Relaxed structures: W2Se3Te

One point defect at a time was put into W2Se3Te: W-on-Te antisite; Se interstitial. The perfect cell has 48 atoms. Its lattice was held, and the atoms relaxed.

A neutral W-on-Te antisite in W2Se3Te (P-6m2), 48-atom cell, relaxed in r2SCAN+rVV10:
{"group": "P3m1", "cell": {"a": 6.709, "c": 26.864}, "sites": [["Se", "1a", 0, 0, 0.0618], ["Se", "1a", 0, 0, 0.9392], ["Se", "1c", "2/3", "1/3", 0.1822], ["Se", "1c", "2/3", "1/3", 0.305], ["Se", "1c", "2/3", "1/3", 0.6961], ["Se", "1c", "2/3", "1/3", 0.8189], ["Se", "3d", 0, 0.5, 0.9392], ["Se", "3d", 0.1657, 0.3313, 0.3048], ["Se", "3d", 0.1666, 0.3332, 0.8187], ["Se", "3d", 0.1669, 0.3338, 0.6962], ["Se", "3d", 0.1671, 0.3341, 0.1822], ["Se", "3d", 0.5, 0, 0.0618], ["Te", "1a", 0, 0, 0.5735], ["Te", "3d", 0.5004, 0.0009, 0.5685], ["Te", "3d", 0.5008, 0.0017, 0.4273], ["W", "1a", 0, 0, 0.2431], ["W", "1a", 0, 0, 0.4349], ["W", "1a", 0, 0, 0.7574], ["W", "1c", "2/3", "1/3", 0.0005], ["W", "1c", "2/3", "1/3", 0.4978], ["W", "3d", 0.1561, 0.3121, 0.4962], ["W", "3d", 0.1666, 0.3333, 0.0005], ["W", "3d", 0.5003, 0.0006, 0.7575], ["W", "3d", 0.5003, 0.0006, 0.2436]]}

A neutral W-on-Te antisite in W2Se3Te (P-6m2), 48-atom cell, relaxed in rVV10:
{"group": "P3m1", "cell": {"a": 6.819, "c": 26.95}, "sites": [["Se", "1a", 0, 0, 0.0627], ["Se", "1a", 0, 0, 0.9383], ["Se", "1c", "2/3", "1/3", 0.1807], ["Se", "1c", "2/3", "1/3", 0.3053], ["Se", "1c", "2/3", "1/3", 0.6955], ["Se", "1c", "2/3", "1/3", 0.8202], ["Se", "3d", 0, 0.5, 0.9383], ["Se", "3d", 0.1656, 0.3311, 0.3052], ["Se", "3d", 0.1666, 0.3331, 0.82], ["Se", "3d", 0.167, 0.334, 0.6956], ["Se", "3d", 0.1671, 0.3341, 0.1807], ["Se", "3d", 0.5, 0, 0.0627], ["Te", "1a", 0, 0, 0.5753], ["Te", "3d", 0.5003, 0.0006, 0.5696], ["Te", "3d", 0.5006, 0.0012, 0.4267], ["W", "1a", 0, 0, 0.2425], ["W", "1a", 0, 0, 0.4336], ["W", "1a", 0, 0, 0.7577], ["W", "1c", "2/3", "1/3", 0.0005], ["W", "1c", "2/3", "1/3", 0.4981], ["W", "3d", 0.1547, 0.3093, 0.4964], ["W", "3d", 0.1666, 0.3333, 0.0005], ["W", "3d", 0.5003, 0.0005, 0.2431], ["W", "3d", 0.5004, 0.0008, 0.7579]]}

A neutral Se interstitial in W2Se3Te (P-6m2), 48-atom cell, relaxed in r2SCAN+rVV10:
49
Lattice="3.3545 5.8101 0 -6.709 0 0 0 0 26.8636" pbc="T T T"
W -3.354 0.109 0.154
W 0 0.109 0.154
W -1.677 3.013 0.154
W 1.677 3.014 0.154
Se -3.355 2.041 1.788
Se 0 2.041 1.788
Se -1.677 4.946 1.788
Se 1.677 4.946 1.788
Se -5.032 2.822 4.689
Se -1.677 2.821 4.69
Se -3.354 5.726 4.69
Se 0 5.726 4.69
W -3.356 1.848 6.324
W 0.001 1.848 6.324
W -1.677 4.755 6.324
W 1.677 4.754 6.324
Se -5.032 2.814 7.96
Se -1.677 2.812 7.956
Se -3.355 5.718 7.961
Se 0.001 5.718 7.961
Te -3.345 1.726 10.99
Te -0.01 1.726 10.99
Te -1.677 4.608 10.98
Te 1.677 4.62 11.035
W -5.032 2.612 12.868
W -1.677 2.686 12.896
W -3.289 5.618 12.853
W -0.065 5.618 12.853
Se 1.677 4.634 14.299
Te -3.354 1.7 14.783
Te 0 1.7 14.783
Te -1.677 4.623 14.791
Te 1.677 4.127 16.802
Se -3.352 0.271 19.193
Se -0.003 0.271 19.193
Se -1.677 3.161 19.175
Se 1.677 3.161 19.308
W -1.677 5.101 20.829
W -3.325 2.185 20.858
W -0.029 2.185 20.858
W 1.677 5.137 20.861
Se -3.365 0.254 22.49
Se 0.011 0.254 22.49
Se -1.677 3.173 22.489
Se 1.677 3.164 22.476
Se -3.354 2.05 25.383
Se 0 2.05 25.383
Se -1.677 4.955 25.385
Se 1.677 4.955 25.383

A neutral Se interstitial in W2Se3Te (P-6m2), 48-atom cell, relaxed in rVV10:
49
Lattice="3.4095 5.9054 0 -6.819 0 0 0 0 26.9496" pbc="T T T"
W 1.705 3.056 0.149
W -3.409 0.104 0.15
W -0.001 0.104 0.15
W -1.705 3.056 0.15
Se -3.41 2.068 1.811
Se 0 2.068 1.811
Se -1.705 5.021 1.811
Se 1.705 5.02 1.811
Se -5.114 2.875 4.681
Se -1.705 2.874 4.683
Se -3.409 5.827 4.682
Se 0 5.827 4.682
W -3.412 1.885 6.343
W 0.002 1.885 6.343
W -1.705 4.84 6.343
W 1.705 4.839 6.343
Se -5.114 2.868 8.007
Se -1.705 2.865 8
Se -3.41 5.818 8.008
Se 0.001 5.818 8.008
Te -3.396 1.782 11.007
Te -0.014 1.782 11.007
Te -1.705 4.702 10.996
Te 1.705 4.723 11.084
W -5.114 2.65 12.923
W -3.312 5.753 12.907
W -0.097 5.753 12.907
W -1.705 2.755 12.959
Se 1.705 4.743 14.328
Te -3.41 1.754 14.888
Te 0 1.754 14.888
Te -1.705 4.725 14.897
Te 1.705 4.241 16.854
Se -3.406 0.248 19.218
Se -0.004 0.248 19.218
Se -1.705 3.184 19.198
Se 1.705 3.169 19.356
W -3.373 2.189 20.918
W -0.037 2.189 20.918
W -1.705 5.157 20.883
W 1.705 5.194 20.919
Se -3.421 0.227 22.575
Se 0.011 0.227 22.575
Se -1.705 3.201 22.575
Se 1.705 3.186 22.56
Se -3.409 2.076 25.437
Se 0 2.076 25.437
Se -1.705 5.029 25.44
Se 1.705 5.028 25.437
